Orthorhombic Cu2SnSeTe2 from first principles

This crystal was derived from Cu2SiSeTe2 (Cmc21) by replacing Si by Sn.

Method
Structure relaxed by r2SCAN in the program VASP. Relaxed separately: PBEsol (VASP), the machine-learned potential PET-OMAD-S and PBEsol+D3 (GPAW).

Computing times, on virtual CPUs of a shared Intel Xeon server
Method | k-points | One run
r2SCAN (VASP) | 5×5×5 | not given
PBEsol (VASP) | 5×5×5 | not given
PBEsol+D3 (GPAW) | 5×5×5 | 2.1 min on 6 CPUs
SCAN (GPAW) | 5×5×5 | 14 min on 8 CPUs
PET-OMAD-S | n/a | under 1 s on 1 CPU
One run is the wall time to compute the 12-atom cell from scratch, at fixed geometry with those k-points, plus any analysis of its bands, orbitals and charges, which differs between methods.

Optical values are for the mean permittivity over polarisations, from direct transitions, broadened by 0.1 eV or more, and lack excitons, local fields and phonons. They have a k-mesh of their own (8×8×8), which can leave them a few per cent off. In tests on known crystals, the index and extinction at 193 nm were typically 0.1 off, and at times 0.6. The density of states is a broadened average over interpolated bands, and can be 20% or more from the value at the Fermi level itself.

Structure
data_Cu2SnSeTe2
_symmetry_space_group_name_H-M 'Cmc21'
_symmetry_Int_Tables_number 36
_cell_length_a 12.728
_cell_length_b 7.266
_cell_length_c 6.979
_cell_angle_alpha 90
_cell_angle_beta 90
_cell_angle_gamma 90
loop_
_atom_site_label
_atom_site_fract_x
_atom_site_fract_y
_atom_site_fract_z
Sn1 0 0.3329 0.4959
Cu1 0.1616 0.1739 0.0019
Se1 0 0.3158 0.109
Te1 0.3234 0.344 0.135

Stability
At 0 K, PET-OMAD-S finds no imaginary vibration in a supercell of 24 atoms.

Properties
Property | r2SCAN | PBEsol | PET-OMAD-S | PBEsol+D3
Formation energy (eV/atom) | −0.209 | −0.129 | −0.129 | −0.112
Volume per atom (Å³) | 26.89 | 26.27 | 26.33 | 25.42
Reflectance at 589 nm (%) | 31.8 | 35.1 | n/a | n/a
Refractive index at 589 nm | 2.83 | 3.12 | n/a | n/a
Extinction coefficient at 193 nm | 2.08 | 2.36 | n/a | n/a
Bulk modulus (GPa) | n/a | n/a | 54 | n/a
Density of states within 0.4 eV of E_F (states/eV per atom) | 0.25 | 0.34 | n/a | 0.30

It has no band gap in r2SCAN, and the states at the Fermi level are mainly Cu d and Te p. rMGGAC in the program VASP has no result, as it failed a test of convergence.